Relaxed structures: SiC

The amount of Ga in SiC was varied, by putting it in place of one Si atom in cells of 36, 16 and 8 atoms. In each cell the atoms and the lattice relaxed.

Ga substituting for Si in SiC (P63mc), 5.56% Ga, spin-polarized, relaxed in PBEsol (GPAW) (doubtful):
{"group": "R3m", "cell": {"a": 9.271, "c": 15.268}, "sites": [["C", "3a", 0, 0, 0.1887], ["C", "3a", 0, 0, 0.5139], ["C", "3a", 0, 0, 0.8474], ["C", "9b", 0.2154, 0.4308, 0.6772], ["C", "9b", 0.2215, 0.443, 0.0149], ["C", "9b", 0.222, 0.444, 0.3471], ["C", "18c", 0.0009, 0.3341, 0.8467], ["Ga", "3a", 0, 0, 0.057], ["Si", "3a", 0, 0, 0.3887], ["Si", "3a", 0, 0, 0.7222], ["Si", "9b", 0.2213, 0.4427, 0.5551], ["Si", "9b", 0.222, 0.444, 0.222], ["Si", "9b", 0.2221, 0.1111, 0.2234], ["Si", "18c", 0.0007, 0.3334, 0.7222]]}

Ga substituting for Si in SiC (P63mc), 12.5% Ga, relaxed in PBEsol (GPAW) (doubtful):
16
Lattice="-3.0942 -5.1295 -0.0005 3.0942 -5.1295 -0.0005 3.0942 0.0004 5.3846" pbc="T T T"
Ga 1.547 -7.731 0.882
C -1.547 -4.6 0.885
C 1.547 -4.49 0.897
Si 1.547 -2.567 0.897
Si -0.01 -5.136 1.805
Si 3.104 -5.136 1.805
C -0.074 -7.014 1.851
C 0.074 -1.884 1.852
Si 3.103 -7.695 3.589
C 0.009 -4.471 3.591
C 3.085 -4.471 3.591
Si 3.086 -2.565 3.59
C 1.547 -1.858 4.393
C 1.547 -7.064 4.479
Si 1.547 -5.146 4.487
Si 4.641 -5.111 4.475
